Computed properties of YTaMoW3 (R3m)

This crystal was derived from YTaW4 (F-43m; itself made from ZrMo2 by substitution) by replacing 25% of the W by Mo in an ordered pattern.

Method
The geometry is from PBEsol (VASP, 450 eV cutoff) under symmetry constraints. Single-point runs followed with r2SCAN (VASP). Values from the machine-learned potential MACE-MPA-0 follow a separate relaxation.

Computing times, on virtual CPUs of a shared server
Method | k-points | One run
PBEsol (VASP) | 9×9×9 | 3.7 min on 1 CPU
r2SCAN (VASP) | 9×9×9 | 2.9 min on 6 CPUs
MACE-MPA-0 | n/a | under 1 s on 1 CPU
One run is the wall time to compute the 6-atom cell from scratch, at fixed geometry with those k-points, plus any analysis of its bands, orbitals and charges, which differs between methods.

The density of states is a broadened average over interpolated bands, and can be 20% or more from the value at the Fermi level itself.

Properties
Property | Method and value
Formation energy (eV/atom) | PBEsol gives 0.104, MACE-MPA-0 gives 0.102
Volume per atom (Å³) | PBEsol gives 18.09, MACE-MPA-0 gives 18.58
Bulk modulus (GPa) | MACE-MPA-0 gives 207
Density of states within 0.4 eV of E_F (states/eV per atom) | PBEsol gives 0.50, r2SCAN gives 0.45

It has no band gap in PBEsol.

Stability
At 0 K, MACE-MPA-0 finds no imaginary vibration in a supercell of 48 atoms. In PBEsol it is unstable against its elements.

Structure
The crystal is trigonal (R3m). Its primitive cell in JSON:
{"lattice_angstrom": [[-0.0159, -3.7781, -3.7781], [-3.794, -3.794, 0.0], [-3.794, 0.0, -3.794]], "species": ["Y", "Ta", "Mo", "W", "W", "W"], "fractional": [[0.5003, 0.4999, 0.4999], [0.7499, 0.75, 0.75], [0.6247, 0.1251, 0.1251], [0.125, 0.1248, 0.1248], [0.125, 0.6254, 0.1248], [0.125, 0.1248, 0.6254]]}